BaMn2B2O7 (P1)

The starting structure is that of BaAl2B2O7 (R32), with Al replaced by Mn.

VASP relaxed the atoms and the lattice in PBE+U, with PBE PAW potentials (B, O, Mn_pv, Ba_sv_GW), a 520 eV cutoff, Gaussian smearing of 0.05 eV, U = 3.9 eV on Mn d and 5×5×5 k-points along the computed cell's own vectors. r2SCAN was run once at that geometry, with no U, from the same starting spins. The spins are collinear and spin–orbit coupling is left out, so no moment has an orbital part. An atom's moment is the part within a sphere round it, so the atoms' moments needn't add up to the cell's. In a test, such moments on V to Ni lay typically 0.2 to 0.4 μB from measured ordered moments. In a test, a search of spin orders like the one below ended with antiparallel spins for three in four known antiferromagnets, and with parallel ones for seven in eight ferromagnets.

Computing times, on virtual CPUs of a shared Intel Xeon server
Method | k-points | Work | Runs | Total CPU time
PBE+U (VASP) | 5×5×5 | 1 cell of 12 atoms, relaxed | 29 | 11 h
r2SCAN (VASP) | 5×5×5 | 1 cell of 12 atoms, fixed geometry | 1 | 54 min
A total includes any relaxation, mostly from another method's geometry, and further runs for band edges, spin states, other properties or references, whose cells and meshes can differ.

The PBE+U formation energy is against the pure elements, each relaxed by the same method but with no U on Mn. It includes the fitted corrections of Wang et al. (2021) that the Materials Project uses: −0.687 eV for each O and −1.668 eV for each Mn. In a test on known compounds, such values lay typically 0.05 eV per atom from measured enthalpies, and over 0.18 in one case of ten. It doesn't show whether the crystal is stable against other compounds.

Property | Method and value
Net spin moment of the 12-atom cell | PBE+U gives 8.00 μB, r2SCAN gives 8.00 μB
Formation energy | PBE+U gives −2.522 eV/atom
Volume | PBE+U gives 16.11 Å³ per atom

In PBE+U the state given has parallel spins, and a gap at the computed k-points. Its spins started with sizes of 5 μB on Mn. The crystal was first relaxed from a start with parallel spins, and two other patterns of signs were then tried at that geometry. The first state was taken further. The nearest other had antiparallel spins that cancel, and lay 2 meV per atom of Mn above it. So small a difference leaves the true order open. While the symmetry was kept, the lowest of these states had partly filled d levels and no gap. So it was relaxed again with no symmetry, which lets the d orbitals fill otherwise. That lowered it by 15 meV per atom, and gave the structure and values here. The orders weren't compared again. Any distortions of under 0.02 Å were then averaged out. The crystal started in the space group R32 and ended in P1. That change may belong to this one state at 0 K, and need not be seen in a sample.

The crystal is triclinic, P1 (No. 1), with a = 5.045 Å, b = 5.107 Å, c = 8.893 Å, α = 103.2°, β = 92.3°, γ = 118.3°. These and the sites are of the conventional cell, and the computed one has 12 atoms.

Element | Site | Position | Spin moment in PBE+U (μB) | Spin moment in r2SCAN (μB)
B | 1a | 0.6858, 0.4257, 0.2128 | 0.02 | 0.02
B | 1a | 0.2923, 0.5554, 0.7912 | 0.02 | 0.02
O | 1a | 0.5268, 0.8212, 0.7694 | −0.01 | 0.03
O | 1a | 0.3562, 0.3278, 0.8161 | −0.02 | 0.02
O | 1a | 0.0077, 0.5192, 0.8069 | 0.01 | 0.04
O | 1a | 0.6309, 0.1001, 0.4923 | −0.20 | −0.14
O | 1a | 0.9722, 0.6624, 0.2091 | −0.01 | 0.03
O | 1a | 0.6055, 0.1160, 0.1662 | 0.00 | 0.03
O | 1a | 0.4462, 0.4804, 0.2453 | −0.03 | 0.01
Mn | 1a | 0.5950, 0.1790, 0.6988 | 3.94 | 3.76
Mn | 1a | 0.3969, 0.8346, 0.3039 | 3.96 | 3.78
Ba | 1a | 0.0018, 0.0032, 0.0037 | 0.00 | 0.00